Relaxed structures: HfZrTiO6

In HfZrTiO6, every O atom was replaced by S or Se. Each began in the structure of HfZrTiO6, and the atoms and the lattice relaxed within its symmetry.

HfZrTiS6 (P3m1), unstable to distortion according to a learned potential, relaxed in PBE (VASP):
{"group": "P3m1", "cell": {"a": 4.669, "c": 8.775}, "sites": [["Hf", "1a", 0, 0, 0.9898], ["S", "1a", 0, 0, 0.281], ["S", "1a", 0, 0, 0.6976], ["S", "1b", "1/3", "2/3", 0.3944], ["S", "1b", "1/3", "2/3", 0.9416], ["S", "1c", "2/3", "1/3", 0.0462], ["S", "1c", "2/3", "1/3", 0.6385], ["Ti", "1b", "1/3", "2/3", 0.6676], ["Zr", "1c", "2/3", "1/3", 0.3433]]}

HfZrTiSe6 (P3m1), unstable to distortion according to a learned potential, relaxed in PBE (VASP):
{"group": "P3m1", "cell": {"a": 4.96, "c": 9.111}, "sites": [["Hf", "1a", 0, 0, 0.9919], ["Se", "1a", 0, 0, 0.2866], ["Se", "1a", 0, 0, 0.6978], ["Se", "1b", "1/3", "2/3", 0.388], ["Se", "1b", "1/3", "2/3", 0.9473], ["Se", "1c", "2/3", "1/3", 0.0412], ["Se", "1c", "2/3", "1/3", 0.6384], ["Ti", "1b", "1/3", "2/3", 0.667], ["Zr", "1c", "2/3", "1/3", 0.3418]]}
